Orthorhombic Sc2Ni2Si from first principles

The starting structure is a calculated one from the Alexandria database (agm002356060).

How was it computed?
r2SCAN: meta-GGA DFT (our DFT code), gave the structure
PBEsol: plane-wave DFT (our DFT code), relaxed for itself

Computing times, on virtual CPUs of a shared AMD EPYC server
Method | k-points | One run
r2SCAN (our DFT code) | 13×13×13 | 1.9 min on 1 CPU
PBEsol (our DFT code) | 13×13×13 | 88 s on 1 CPU
r2SCAN+rVV10 (VASP) | 13×13×13 | not given
HSE06 (our DFT code) | 11×11×11 | 63 s on 12 CPUs
PBEsol+DMFT (w2dynamics) | 10×10×10 | not given
One run is the wall time to compute the 5-atom cell from scratch, at fixed geometry with those k-points, plus any analysis of its bands, orbitals and charges, which differs between methods. DMFT's k-points and times are for primitive cells, which can have fewer atoms, and one run covers its bands and all the iterations of its loop.

The properties listed below are for a state with no moment on Ni. The plasma energy is the unscreened one, from the bands' slopes on the Fermi surface, which was sampled on a fine grid of its own, and not on the k-mesh. It is not the plasmon's energy, which is shifted by transitions between bands. Among metals that have been measured, Drude fits to optical data mostly come within 10% of such values for simple and noble metals. They are up to about 40% lower for transition metals and their compounds, and lower still for strongly correlated ones. The mean over directions is a root mean square. The resistivity is only the part that phonons cause in a perfect, ordered crystal, by the Boltzmann equation with harmonic phonons and no thermal expansion. In tests, half of 74 compounds measured 1.1 to 2 times r2SCAN's value, or 1.2 to 2.1 times PBEsol's, in part from their defects. A quarter measured more, carbides often several times as much, and a few about a third less than was computed. The mean over directions is the inverse of the mean conductivity, and is near a polycrystal's value.

What does the calculation predict?
Property | r2SCAN | PBEsol
Formation energy (eV/atom) | −0.731 | −0.754
Volume per atom (Å³) | 15.27 | 14.99
Resistivity from phonons at 300 K (mean over directions), in μΩ cm | 30.1 | 32.4
Drude plasma energy (mean over directions), in eV | 4.41 | 4.27

It has no band gap in r2SCAN. It has none in HSE06 either. Dynamical mean-field theory (PBEsol+DMFT in w2dynamics; U = 8.5 eV and J = 0.93 eV on Ni d) describes the paramagnet at 600 K. Such results depend on U and J. The paramagnet is a Fermi liquid. It has a mass enhancement of 1.1 and no large unscreened d moment.

What is known of its stability?
At 0 K, r2SCAN finds no imaginary vibration in a supercell of 320 atoms.

Where are the atoms?
Orthorhombic, Immm (No. 71), with a = 3.909 Å, b = 4.971 Å, c = 7.856 Å
Si 2b (1/2, 0, 0)
Sc 4i (0, 0, 0.303)
Ni 4g (0, 0.258, 0)